Au5Cu6Zn (Immm)

The starting structure is a calculated one from the Alexandria database (agm006090126).

How was it computed?
The geometry is from r2SCAN (our DFT code, 500 eV cutoff) under symmetry constraints. Single-point runs followed with the hybrid HSE06 (our DFT code). Values from PBEsol (our DFT code) and the machine-learned potential PET-OMAD-S follow a separate relaxation.

Computing times, on virtual CPUs of a shared AMD EPYC server
Method | k-points | One run
r2SCAN (our DFT code) | 8×8×8 | 95 s on 2 CPUs
r2SCAN (VASP) | 8×8×8 | not given
PBEsol (our DFT code) | 8×8×8 | 1.9 min on 1 CPU
r2SCAN+D4 (our DFT code) | 8×8×8 | 59 s on 2 CPUs
HSE06 (our DFT code) | 8×8×8 | 82 s on 16 CPUs
PET-OMAD-S | n/a | under 1 s on 1 CPU
One run is the wall time to compute the 12-atom cell from scratch, at fixed geometry with those k-points, plus any analysis of its bands, orbitals and charges, which differs between methods.

HSE06 tends to make a metal's bands too wide and its moments too large, so a GGA is often nearer to measurement. The density of states is a broadened average over interpolated bands, and can be 20% or more from the value at the Fermi level itself.

Where are the atoms?
{"space_group": "Immm (No. 71)", "abc_angstrom": [3.948, 7.304, 11.862], "angles": [90, 90, 90], "sites": [["Cu", "4g", 0, 0.2479, 0], ["Cu", "8l", 0, 0.2496, 0.3349], ["Zn", "2c", 0, 0, 0.5], ["Au", "2b", 0.5, 0, 0], ["Au", "4i", 0, 0, 0.1701], ["Au", "4j", 0, 0.5, 0.1575]]}

What does the calculation predict?
Formation energy (eV/atom): r2SCAN gives −0.070, PBEsol gives −0.071, PET-OMAD-S gives −0.078
Volume per atom (Å³): r2SCAN gives 14.25, PBEsol gives 13.96, PET-OMAD-S gives 13.94
Bulk modulus (GPa): PBEsol gives 165, PET-OMAD-S gives 149
Density of states within 0.4 eV of E_F (states/eV per atom): r2SCAN gives 0.28, HSE06 gives 0.23, PBEsol gives 0.30
Shear modulus (GPa): PBEsol gives 37, PET-OMAD-S gives 37
Debye temperature from elasticity (K): PBEsol gives 226, PET-OMAD-S gives 225

It has no band gap in r2SCAN. It has none in HSE06 either.

What is known of its stability?
At 0 K, PBEsol finds no imaginary vibration at the zone centre.